Relaxed structures: TiAg3Zn12

In TiAg3Zn12, one Ag atom in 6 (site 1 of 2) was replaced by Cd, In or Au. All runs used one cell of 32 atoms, in which the atoms and the lattice relaxed.

TiAg3Zn12 (P4/mmm), relaxed in r2SCAN:
{"group": "P4/mmm", "cell": {"a": 4.02, "c": 14.65}, "sites": [["Ag", "1b", 0, 0, 0.5], ["Ag", "2g", 0, 0, 0.2467], ["Ti", "1a", 0, 0, 0], ["Zn", "1c", 0.5, 0.5, 0], ["Zn", "1d", 0.5, 0.5, 0.5], ["Zn", "2h", 0.5, 0.5, 0.2548], ["Zn", "4i", 0, 0.5, 0.1242], ["Zn", "4i", 0, 0.5, 0.3749]]}

TiAg3Zn12 (P4/mmm), relaxed in PBEsol:
{"group": "P4/mmm", "cell": {"a": 3.992, "c": 14.581}, "sites": [["Ag", "1b", 0, 0, 0.5], ["Ag", "2g", 0, 0, 0.2466], ["Ti", "1a", 0, 0, 0], ["Zn", "1c", 0.5, 0.5, 0], ["Zn", "1d", 0.5, 0.5, 0.5], ["Zn", "2h", 0.5, 0.5, 0.2542], ["Zn", "4i", 0, 0.5, 0.1241], ["Zn", "4i", 0, 0.5, 0.3747]]}

TiAg3Zn12 (P4/mmm), relaxed in HSE06:
{"group": "P4/mmm", "cell": {"a": 4.084, "c": 14.75}, "sites": [["Ag", "1b", 0, 0, 0.5], ["Ag", "2g", 0, 0, 0.2456], ["Ti", "1a", 0, 0, 0], ["Zn", "1c", 0.5, 0.5, 0], ["Zn", "1d", 0.5, 0.5, 0.5], ["Zn", "2h", 0.5, 0.5, 0.2544], ["Zn", "4i", 0, 0.5, 0.1229], ["Zn", "4i", 0, 0.5, 0.3747]]}

Cd substituting for Ag (site 1 of 2) in TiAg3Zn12 (P4/mmm), 1 in 6, relaxed in r2SCAN:
{"group": "I4/mmm", "cell": {"a": 5.66, "c": 29.873}, "sites": [["Ag", "2b", 0, 0, 0.5], ["Ag", "4e", 0, 0, 0.1263], ["Ag", "4e", 0, 0, 0.3712], ["Cd", "2a", 0, 0, 0], ["Ti", "4e", 0, 0, 0.2504], ["Zn", "4c", 0, 0.5, 0], ["Zn", "4d", 0, 0.5, 0.25], ["Zn", "8g", 0, 0.5, 0.124], ["Zn", "16m", 0.2452, 0.2452, 0.4359], ["Zn", "16m", 0.2481, 0.2481, 0.1885]]}

Cd substituting for Ag (site 1 of 2) in TiAg3Zn12 (P4/mmm), 1 in 6, relaxed in PBEsol:
{"group": "I4/mmm", "cell": {"a": 5.631, "c": 29.649}, "sites": [["Ag", "2b", 0, 0, 0.5], ["Ag", "4e", 0, 0, 0.1264], ["Ag", "4e", 0, 0, 0.371], ["Cd", "2a", 0, 0, 0], ["Ti", "4e", 0, 0, 0.2504], ["Zn", "4c", 0, 0.5, 0], ["Zn", "4d", 0, 0.5, 0.25], ["Zn", "8g", 0, 0.5, 0.1244], ["Zn", "16m", 0.2453, 0.2453, 0.4358], ["Zn", "16m", 0.2482, 0.2482, 0.1886]]}

Cd substituting for Ag (site 1 of 2) in TiAg3Zn12 (P4/mmm), 1 in 6, relaxed in HSE06:
{"group": "I4/mmm", "cell": {"a": 5.78, "c": 29.809}, "sites": [["Ag", "2b", 0, 0, 0.5], ["Ag", "4e", 0, 0, 0.1272], ["Ag", "4e", 0, 0, 0.3705], ["Cd", "2a", 0, 0, 0], ["Ti", "4e", 0, 0, 0.2501], ["Zn", "4c", 0, 0.5, 0], ["Zn", "4d", 0, 0.5, 0.25], ["Zn", "8g", 0, 0.5, 0.1244], ["Zn", "16m", 0.2451, 0.2451, 0.4356], ["Zn", "16m", 0.2488, 0.2488, 0.1894]]}

In substituting for Ag (site 1 of 2) in TiAg3Zn12 (P4/mmm), 1 in 6, relaxed in r2SCAN:
{"group": "I4/mmm", "cell": {"a": 5.62, "c": 30.526}, "sites": [["Ag", "2b", 0, 0, 0.5], ["Ag", "4e", 0, 0, 0.1269], ["Ag", "4e", 0, 0, 0.3692], ["In", "2a", 0, 0, 0], ["Ti", "4e", 0, 0, 0.2506], ["Zn", "4c", 0, 0.5, 0], ["Zn", "4d", 0, 0.5, 0.25], ["Zn", "8g", 0, 0.5, 0.1252], ["Zn", "16m", 0.243, 0.243, 0.4347], ["Zn", "16m", 0.2469, 0.2469, 0.1892]]}

In substituting for Ag (site 1 of 2) in TiAg3Zn12 (P4/mmm), 1 in 6, relaxed in PBEsol:
{"group": "I4/mmm", "cell": {"a": 5.588, "c": 30.312}, "sites": [["Ag", "2b", 0, 0, 0.5], ["Ag", "4e", 0, 0, 0.1265], ["Ag", "4e", 0, 0, 0.369], ["In", "2a", 0, 0, 0], ["Ti", "4e", 0, 0, 0.2508], ["Zn", "4c", 0, 0.5, 0], ["Zn", "4d", 0, 0.5, 0.25], ["Zn", "8g", 0, 0.5, 0.1254], ["Zn", "16m", 0.2426, 0.2426, 0.4346], ["Zn", "16m", 0.2465, 0.2465, 0.1892]]}

In substituting for Ag (site 1 of 2) in TiAg3Zn12 (P4/mmm), 1 in 6, relaxed in HSE06:
{"group": "I4/mmm", "cell": {"a": 5.709, "c": 30.777}, "sites": [["Ag", "2b", 0, 0, 0.5], ["Ag", "4e", 0, 0, 0.1275], ["Ag", "4e", 0, 0, 0.3692], ["In", "2a", 0, 0, 0], ["Ti", "4e", 0, 0, 0.2502], ["Zn", "4c", 0, 0.5, 0], ["Zn", "4d", 0, 0.5, 0.25], ["Zn", "8g", 0, 0.5, 0.1253], ["Zn", "16m", 0.2432, 0.2432, 0.4348], ["Zn", "16m", 0.2482, 0.2482, 0.1897]]}

Au substituting for Ag (site 1 of 2) in TiAg3Zn12 (P4/mmm), 1 in 6, relaxed in r2SCAN:
{"group": "I4/mmm", "cell": {"a": 5.673, "c": 29.439}, "sites": [["Ag", "2b", 0, 0, 0.5], ["Ag", "4e", 0, 0, 0.1268], ["Ag", "4e", 0, 0, 0.373], ["Au", "2a", 0, 0, 0], ["Ti", "4e", 0, 0, 0.2501], ["Zn", "4c", 0, 0.5, 0], ["Zn", "4d", 0, 0.5, 0.25], ["Zn", "8g", 0, 0.5, 0.1225], ["Zn", "16m", 0.2497, 0.2497, 0.188], ["Zn", "16m", 0.2498, 0.2498, 0.4374]]}

Au substituting for Ag (site 1 of 2) in TiAg3Zn12 (P4/mmm), 1 in 6, relaxed in PBEsol:
{"group": "I4/mmm", "cell": {"a": 5.642, "c": 29.236}, "sites": [["Ag", "2b", 0, 0, 0.5], ["Ag", "4e", 0, 0, 0.1269], ["Ag", "4e", 0, 0, 0.3729], ["Au", "2a", 0, 0, 0], ["Ti", "4e", 0, 0, 0.2501], ["Zn", "4c", 0, 0.5, 0], ["Zn", "4d", 0, 0.5, 0.25], ["Zn", "8g", 0, 0.5, 0.123], ["Zn", "16m", 0.2497, 0.2497, 0.4372], ["Zn", "16m", 0.2497, 0.2497, 0.188]]}

Au substituting for Ag (site 1 of 2) in TiAg3Zn12 (P4/mmm), 1 in 6, relaxed in HSE06:
{"group": "I4/mmm", "cell": {"a": 5.766, "c": 29.609}, "sites": [["Ag", "2b", 0, 0, 0.5], ["Ag", "4e", 0, 0, 0.1273], ["Ag", "4e", 0, 0, 0.3729], ["Au", "2a", 0, 0, 0], ["Ti", "4e", 0, 0, 0.2501], ["Zn", "4c", 0, 0.5, 0], ["Zn", "4d", 0, 0.5, 0.25], ["Zn", "8g", 0, 0.5, 0.1226], ["Zn", "16m", 0.2496, 0.2496, 0.0624], ["Zn", "16m", 0.2499, 0.2499, 0.1885]]}
